Crystal record: Li2NbVTe4 (P-6m2)

This crystal was derived from Li2NbVSe4 (P-6m2) by replacing Se by Te.

We optimised the atoms and lattice with plane-wave PBEsol in VASP, keeping the symmetry. We then ran the hybrid HSE06 (VASP) on the result. For comparison we relaxed it with the machine-learned potential PET-OMat-S and r2SCAN (GPAW).

Computing times, on virtual CPUs of a shared Intel Xeon server
Method | k-points | One run
PBEsol (VASP) | 8×8×2 | not given
r2SCAN (GPAW) | 8×8×2 | 2.1 min on 2 CPUs
r2SCAN-L (VASP) | 8×8×2 | not given
r2SCAN0 (VASP) | 4×4×1 | not given
HSE06 (VASP) | 6×6×2 | not given
PET-OMat-S | n/a | under 1 s on 1 CPU
One run is the wall time to compute the 8-atom cell from scratch, at fixed geometry with those k-points, plus any analysis of its bands, orbitals and charges, which differs between methods. Semilocal runs correct the energies, forces and stresses of HSE06 (VASP) for a coarse k-mesh, and a single run's time leaves them out.

Bulk Li2NbVTe4 was computed without spin, since parallel spins gain little or nothing in it. At its relaxed geometry under PBEsol, an antiparallel start keeps its moments and ends about 10 meV per magnetic atom lower, which may be the k-mesh's error, so whether it is magnetic is left open. Spin-orbit coupling is left out of the properties listed below, though the crystal holds Te. The HSE06 k-mesh is coarse, which can put its gap about 0.1 eV off.

The crystal is hexagonal (P-6m2). Its primitive cell in extended XYZ format, in Å:
8
Lattice="3.6776 0 0 -1.8388 3.1849 0 0 0 14.6432" pbc="T T T"
Li 0 0 3.708
Li 0 0 10.935
V 0 0 7.322
Te 0 2.123 1.792
Te 0 2.123 12.852
Te 1.839 1.062 5.661
Te 1.839 1.062 8.982
Nb 0 0 0

Li has 6 Te at 2.86 to 2.88 Å; Nb has 6 Te at 2.78 Å; V has 6 Te at 2.70 Å.

At 0 K, PBEsol finds no imaginary vibration at the zone centre.

Band gap (eV): PBEsol gives 0.31, HSE06 gives 0.53, r2SCAN gives 0.21
Formation energy (eV/atom): PBEsol gives −0.621, PET-OMat-S gives −0.613, r2SCAN gives −0.696
Volume per atom (Å³): PBEsol gives 21.44, PET-OMat-S gives 22.61, r2SCAN gives 22.38
Bulk modulus (GPa): PBEsol gives 55, PET-OMat-S gives 43, r2SCAN gives 52
Harmonic-mean electron mass (m_e): PBEsol gives 0.965, HSE06 gives 0.582
Harmonic-mean hole mass (m_e): PBEsol gives 1.24
Shear modulus (GPa): PBEsol gives 36, PET-OMat-S gives 33, r2SCAN gives 35

In PBEsol the gap is indirect; the valence edge is mainly V d and Nb d; the conduction edge is mainly V d. r2SCAN0 typically makes a semiconductor's gap 0.7 eV too wide. The hybrid r2SCAN0 in the program VASP disagrees on the band gap, giving 1.35 eV.